Relaxed structures: GaAl2Sb2As

Biaxial strain was applied to GaAl2Sb2As in the (10-10) plane. Positive strain is tensile. Indices refer to the conventional cell of the ordered crystal (P3m1). The atoms and the rest of the lattice relaxed, so that the only stress is the imposed one.

GaAl2Sb2As (P3m1), relaxed in r2SCAN (VASP):
{"group": "P3m1", "cell": {"a": 4.246, "c": 10.385}, "sites": [["Al", "1b", "1/3", "2/3", 0.0131], ["Al", "1c", "2/3", "1/3", 0.3203], ["As", "1b", "1/3", "2/3", 0.2508], ["Ga", "1a", 0, 0, 0.6668], ["Sb", "1a", 0, 0, 0.9215], ["Sb", "1c", "2/3", "1/3", 0.5775]]}

GaAl2Sb2As (P3m1), relaxed in PBEsol+D3(BJ) (SIESTA):
{"group": "P3m1", "cell": {"a": 4.217, "c": 10.305}, "sites": [["Al", "1b", "1/3", "2/3", 0.0129], ["Al", "1c", "2/3", "1/3", 0.3202], ["As", "1b", "1/3", "2/3", 0.2518], ["Ga", "1a", 0, 0, 0.6668], ["Sb", "1a", 0, 0, 0.9213], ["Sb", "1c", "2/3", "1/3", 0.5771]]}

GaAl2Sb2As (P3m1), +1% biaxial strain in the (10-10) plane, relaxed in PBE (VASP):
{"group": "Cm", "cell": {"a": 7.384, "b": 4.333, "c": 10.588, "beta": 90.24}, "sites": [["Al", "2a", 0.0006, 0, 0.9862], ["Al", "2a", 0.3339, 0, 0.6799], ["As", "2a", 0.4998, 0.5, 0.7497], ["Ga", "2a", 0.1677, 0.5, 0.3326], ["Sb", "2a", 0.1654, 0.5, 0.0781], ["Sb", "2a", 0.3326, 0, 0.4235]]}

GaAl2Sb2As (P3m1), +2% biaxial strain in the (10-10) plane, relaxed in PBE (VASP):
{"group": "Cm", "cell": {"a": 7.343, "b": 4.376, "c": 10.693, "beta": 90.5}, "sites": [["Al", "2a", 0.1661, 0.5, 0.3204], ["Al", "2a", 0.4987, 0.5, 0.014], ["As", "2a", 0.0009, 0, 0.2497], ["Ga", "2a", 0.3314, 0, 0.6678], ["Sb", "2a", 0.1677, 0.5, 0.5763], ["Sb", "2a", 0.3351, 0, 0.9217]]}

GaAl2Sb2As (P3m1), +3% biaxial strain in the (10-10) plane, relaxed in PBE (VASP):
{"group": "Cm", "cell": {"a": 7.303, "b": 4.419, "c": 10.798, "beta": 90.76}, "sites": [["Al", "2a", 0.1661, 0.5, 0.3207], ["Al", "2a", 0.4979, 0.5, 0.0142], ["As", "2a", 0.0015, 0, 0.2491], ["Ga", "2a", 0.3307, 0, 0.6681], ["Sb", "2a", 0.1682, 0.5, 0.5762], ["Sb", "2a", 0.3356, 0, 0.9216]]}

GaAl2Sb2As (P3m1), +3% biaxial strain in the (10-10) plane, relaxed in r2SCAN (VASP):
{"group": "Cm", "cell": {"a": 7.229, "b": 4.373, "c": 10.696, "beta": 90.73}, "sites": [["Al", "2a", 0.1661, 0.5, 0.3214], ["Al", "2a", 0.4982, 0.5, 0.0136], ["As", "2a", 0.0015, 0, 0.249], ["Ga", "2a", 0.3308, 0, 0.668], ["Sb", "2a", 0.1678, 0.5, 0.5771], ["Sb", "2a", 0.3356, 0, 0.9209]]}

GaAl2Sb2As (P3m1), +3% biaxial strain in the (10-10) plane, relaxed in PBEsol+D3(BJ) (SIESTA):
{"group": "Cm", "cell": {"a": 7.157, "b": 4.344, "c": 10.615, "beta": 90.86}, "sites": [["Al", "2a", 0.165, 0.5, 0.3213], ["Al", "2a", 0.4984, 0.5, 0.0139], ["As", "2a", 0.0016, 0, 0.2499], ["Ga", "2a", 0.3302, 0, 0.6683], ["Sb", "2a", 0.1681, 0.5, 0.5762], ["Sb", "2a", 0.3366, 0, 0.9204]]}

GaAl2Sb2As (P3m1), +3% biaxial strain in the (10-10) plane, other dimensions held, relaxed in PBE (VASP):
{"group": "Cm", "cell": {"a": 7.431, "b": 4.419, "c": 10.798, "beta": 90.0}, "sites": [["Al", "2a", 0.1661, 0.5, 0.3205], ["Al", "2a", 0.4985, 0.5, 0.0137], ["As", "2a", 0.0008, 0, 0.2492], ["Ga", "2a", 0.3314, 0, 0.6677], ["Sb", "2a", 0.168, 0.5, 0.5766], ["Sb", "2a", 0.3352, 0, 0.9221]]}
